Relaxed structures: Pd3In

In Pd3In, a fraction x of the In atoms was replaced by Pb. Every composition used one cell of 16 atoms with 4 of these sites, and the atoms and the lattice relaxed.

Pd3In (Pm-3m), relaxed in PBE (CP2K):
{"group": "Pm-3m", "cell": {"a": 4.049}, "sites": [["In", "1a", 0, 0, 0], ["Pd", "3c", 0, 0.5, 0.5]]}

Pd12In3Pb (Im-3m), relaxed in r2SCAN (VASP):
{"group": "Im-3m", "cell": {"a": 8.048}, "sites": [["In", "6b", 0, 0, 0.5], ["Pb", "2a", 0, 0, 0], ["Pd", "24h", 0, 0.2519, 0.2519]]}

Pd12In3Pb (Im-3m), relaxed in PBE (CP2K):
{"group": "Im-3m", "cell": {"a": 8.141}, "sites": [["In", "6b", 0, 0, 0.5], ["Pb", "2a", 0, 0, 0], ["Pd", "24h", 0, 0.2523, 0.2523]]}

Pd6InPb (P4/mmm), relaxed in LDA (VASP):
{"group": "P4/mmm", "cell": {"a": 5.612, "c": 3.981}, "sites": [["In", "1c", 0.5, 0.5, 0], ["Pb", "1a", 0, 0, 0], ["Pd", "2f", 0, 0.5, 0], ["Pd", "4k", 0.2535, 0.2535, 0.5]]}

Pd6InPb (P4/mmm), relaxed in r2SCAN (VASP):
{"group": "P4/mmm", "cell": {"a": 5.711, "c": 4.051}, "sites": [["In", "1c", 0.5, 0.5, 0], ["Pb", "1a", 0, 0, 0], ["Pd", "2f", 0, 0.5, 0], ["Pd", "4k", 0.2539, 0.2539, 0.5]]}

Pd6InPb (P4/mmm), relaxed in PBE (CP2K):
{"group": "P4/mmm", "cell": {"a": 5.783, "c": 4.094}, "sites": [["In", "1c", 0.5, 0.5, 0], ["Pb", "1a", 0, 0, 0], ["Pd", "2f", 0, 0.5, 0], ["Pd", "4k", 0.2548, 0.2548, 0.5]]}

Pd12InPb3 (Im-3m), relaxed in r2SCAN (VASP):
{"group": "Im-3m", "cell": {"a": 8.121}, "sites": [["In", "2a", 0, 0, 0], ["Pb", "6b", 0, 0, 0.5], ["Pd", "24h", 0, 0.2479, 0.2479]]}

Pd12InPb3 (Im-3m), relaxed in PBE (CP2K):
{"group": "Im-3m", "cell": {"a": 8.22}, "sites": [["In", "2a", 0, 0, 0], ["Pb", "6b", 0, 0, 0.5], ["Pd", "24h", 0, 0.2475, 0.2475]]}

Pd3Pb (Pm-3m), relaxed in LDA (VASP):
{"group": "Pm-3m", "cell": {"a": 4.005}, "sites": [["Pb", "1a", 0, 0, 0], ["Pd", "3c", 0, 0.5, 0.5]]}

Pd3Pb (Pm-3m), relaxed in PBE (CP2K):
{"group": "Pm-3m", "cell": {"a": 4.129}, "sites": [["Pb", "1a", 0, 0, 0], ["Pd", "3c", 0, 0.5, 0.5]]}
